Computed properties of Bi2S2Te (R-3m)

The starting structure is a calculated one from the Open Quantum Materials Database.

Method
HSE06+D3: hybrid DFT (VASP), gave the structure
r2SCAN+D3(BJ): meta-GGA DFT (our DFT code), relaxed for itself
HISS+SOC: hybrid DFT (our DFT code), at the HSE06+D3 geometry

Computing times, on virtual CPUs of a shared Intel Xeon server
Method | k-points | One run
HSE06+D3 (VASP) | 4×4×4 | not given
r2SCAN+D3(BJ) (our DFT code) | 7×7×7 | 52 s on 1 CPU
OFR2 (VASP) | 7×7×7 | not given
r2SCAN+rVV10 (our DFT code) | 7×7×7 | 26 s on 1 CPU
HISS+SOC (our DFT code) | 4×4×4 | 2.6 min on 4 CPUs
One run is the wall time to compute the 5-atom cell from scratch, at fixed geometry with those k-points, plus any analysis of its bands, orbitals and charges, which differs between methods. Semilocal runs correct the energies, forces and stresses of HSE06+D3 (VASP) for a coarse k-mesh, and a single run's time leaves them out.

The formation energy's elemental references include the S8 molecule. HSE06+D3 (VASP): In tests on layered crystals, this functional mostly had a layer's own lattice within 1%, but put the layers 2 to 3% too far apart. HISS is a doubly range-separated hybrid on PBE, with exact exchange only at middle range. The HSE06+D3 k-mesh is coarse, which can put its gap about 0.05 eV off.

Structure
The crystal is trigonal (R-3m). Its primitive cell in POSCAR format:
Bi2S2Te
1.0
-4.1378 0 0
-2.0689 3.5834 0
2.0689 -1.1945 -9.8027
S Te Bi
2 1 2
Direct
0.7849 0.7849 0.3547
0.2151 0.2151 0.6453
0 0 0
0.5936 0.5936 0.7808
0.4064 0.4064 0.2192

Bi has 3 S at 2.73 and 3 Te at 3.21 Å.

Properties
Property | Method and value
Band gap (eV) | HSE06+D3 gives 1.85, r2SCAN+D3(BJ) gives 1.40, HISS+SOC gives 0.64
Formation energy (eV/atom) | r2SCAN+D3(BJ) gives −0.354
Volume per atom (Å³) | HSE06+D3 gives 29.07, r2SCAN+D3(BJ) gives 28.81
Harmonic-mean electron mass (m_e) | r2SCAN+D3(BJ) gives 0.188
Harmonic-mean hole mass (m_e) | r2SCAN+D3(BJ) gives 0.94

rVV10 in our DFT code disagrees on the harmonic-mean hole mass, giving 0.58 m_e.

Stability
At 0 K, rVV10 in our DFT code finds no imaginary vibration at the zone centre.